Computed properties of Ba3CdN2O (P4/mmm)

This crystal was modelled from Ba3ZnN2O (P4/mmm) by replacing Zn by Co, then replacing Co by Cd.

Our DFT code relaxed the cell in r2SCAN, with our DFT code's soft PAW datasets, plane waves to 500 eV, Gaussian smearing of 0.1 eV. That geometry also served for PBEsol+SOC (VASP). A copy was also relaxed with the hybrid HSE06 (our DFT code) and PBEsol (our DFT code).

Computing times, on virtual CPUs of a shared AMD EPYC server
Method | k-points | One run
r2SCAN (our DFT code) | 10×10×4 | 62 s on 1 CPU
PBEsol (our DFT code) | 10×10×4 | 43 s on 1 CPU
PBEsol+SOC (VASP) | 10×10×4 | not given
OFR2 (VASP) | 10×10×4 | not given
r2SCAN (our DFT code, second run) | 10×10×4 | 39 s on 1 CPU
HSE06 (our DFT code) | 10×10×4 | 30 s on 8 CPUs
One run is the wall time to compute the 7-atom cell from scratch, at fixed geometry with those k-points, plus any analysis of its bands, orbitals and charges, which differs between methods.

Property | Method and value
Band gap (eV) | r2SCAN gives 0.60, HSE06 gives 1.19, PBEsol gives 0.26, PBEsol+SOC gives 0.29
Formation energy (eV/atom) | r2SCAN gives −1.092, HSE06 gives −0.895, PBEsol gives −1.000
Volume per atom (Å³) | r2SCAN gives 23.18, HSE06 gives 23.11, PBEsol gives 22.41
Bulk modulus (GPa) | HSE06 gives 60, PBEsol gives 62
Harmonic-mean electron mass (m_e) | r2SCAN gives 0.517, HSE06 gives 0.511
Shear modulus (GPa) | HSE06 gives 30, PBEsol gives 31
Debye temperature from elasticity (K) | HSE06 gives 265, PBEsol gives 268

In r2SCAN the gap is direct; the valence edge is mainly N p.

At 0 K, r2SCAN finds no imaginary vibration at the zone centre, though the machine-learned potential SevenNet-0 finds it unstable, with imaginary vibration at the zone centre (down to 53i cm⁻¹).

data_Ba3CdN2O
_symmetry_space_group_name_H-M 'P4/mmm'
_symmetry_Int_Tables_number 123
_cell_length_a 4.116
_cell_length_b 4.116
_cell_length_c 9.577
_cell_angle_alpha 90
_cell_angle_beta 90
_cell_angle_gamma 90
loop_
_atom_site_label
_atom_site_fract_x
_atom_site_fract_y
_atom_site_fract_z
N1 0 0 0.2856
O1 0.5 0.5 0
Cd1 0 0 0.5
Ba1 0 0 0
Ba2 0.5 0.5 0.269